Crystal record: K6Cr2O7 (P21/c)

The starting structure is that of Rb6Co2O7 (P21/c), with Co replaced by Cr, and Rb replaced by K.

VASP relaxed the atoms and the lattice in PBE+U, with PBE PAW potentials (O, K_sv, Cr_pv), a 520 eV cutoff, Gaussian smearing of 0.05 eV, U = 3.7 eV on Cr d and 4×3×3 k-points along the computed cell's own vectors. r2SCAN was run once at that geometry, with no U, from the same starting spins. Its potential for Cr has the 3p shell in the core. The spins are collinear and spin–orbit coupling is left out, so no moment has an orbital part. An atom's moment is the part within a sphere round it, so the atoms' moments needn't add up to the cell's. In a test, such moments on V to Ni lay typically 0.2 to 0.4 μB from measured ordered moments. In a test, a search of spin orders like the one below ended with antiparallel spins for three in four known antiferromagnets, and with parallel ones for seven in eight ferromagnets.

Computing times, on virtual CPUs of a shared Intel Xeon server
Method | k-points | Work | Runs | Total CPU time
PBE+U (VASP) | 4×3×3 | 1 cell of 30 atoms, relaxed | 6 | 7.3 h
r2SCAN (VASP) | 4×3×3 | 1 cell of 30 atoms, fixed geometry | 1 | 2.9 h
A total includes any relaxation, mostly from another method's geometry, and further runs for band edges, spin states, other properties or references, whose cells and meshes can differ.

The PBE+U formation energy is against the pure elements, each relaxed by the same method but with no U on Cr. It includes the fitted corrections of Wang et al. (2021) that the Materials Project uses: −0.687 eV for each O and −1.999 eV for each Cr. In a test on known compounds, such values lay typically 0.05 eV per atom from measured enthalpies, and over 0.18 in one case of ten. It doesn't show whether the crystal is stable against other compounds.

The crystal is monoclinic (P21/c). Its 30-atom cell in fractional coordinates:
a, b, c = 6.626, 9.224, 11.341 Å; α, β, γ = 90°, 123.66°, 90°
O 0.5 0 0.5
O 0.7578 0.0926 0.8031
O 0.4952 0.2979 0.5681
O 0.9571 0.3322 0.1331
O 0.0429 0.8322 0.3669
O 0.5048 0.7979 0.9319
O 0.2422 0.5926 0.6969
O 0.5 0.5 0
O 0.7578 0.4074 0.3031
O 0.4952 0.2021 0.0681
O 0.9571 0.1678 0.6331
O 0.0429 0.6678 0.8669
O 0.5048 0.7021 0.4319
O 0.2422 0.9074 0.1969
K 0.5899 0.7955 0.7188
K 0.9399 0.65 0.0691
K 0.2058 0.5274 0.4538
K 0.7942 0.0274 0.0462
K 0.4101 0.2955 0.7812
K 0.0601 0.15 0.4309
K 0.9399 0.85 0.5691
K 0.5899 0.7045 0.2188
K 0.2058 0.9726 0.9538
K 0.7942 0.4726 0.5462
K 0.0601 0.35 0.9309
K 0.4101 0.2045 0.2812
Cr 0.3102 0.8576 0.3668
Cr 0.6898 0.3576 0.1332
Cr 0.3102 0.6424 0.8668
Cr 0.6898 0.1424 0.6332

Spin moments in μB, in the same order of atoms:
PBE+U: 0.00 0.02 0.01 0.02 −0.02 −0.01 −0.02 0.00 0.02 0.01 0.02 −0.02 −0.01 −0.02 0.00 0.00 0.00 0.00 0.00 0.00 0.00 0.00 0.00 0.00 0.00 0.00 1.94 −1.94 1.94 −1.94
r2SCAN: 0.00 −0.01 −0.02 −0.01 0.01 0.02 0.01 0.00 −0.01 −0.02 −0.01 0.01 0.02 0.01 0.00 0.00 0.00 0.00 0.00 0.00 0.00 0.00 0.00 0.00 0.00 0.00 1.79 −1.79 1.79 −1.79

Net spin moment of the 30-atom cell: PBE+U gives 0.00 μB, r2SCAN gives 0.00 μB
Formation energy: PBE+U gives −1.933 eV/atom
Volume: PBE+U gives 19.23 Å³ per atom

In PBE+U the state given has antiparallel spins that cancel, and a gap at the computed k-points. Its spins started with sizes of 4 μB on Cr. The crystal was first relaxed from a start with parallel spins, and two other patterns of signs were then tried at that geometry. The lower lay 28 meV per atom of Cr below the first state, so it was relaxed in its turn and is the one given. The first had parallel spins, with a net moment of 8.00 μB for this cell. An order that wasn't tried may lie lower. The relaxation kept the symmetry of the atoms and their starting spins. Any distortions of under 0.02 Å were then averaged out.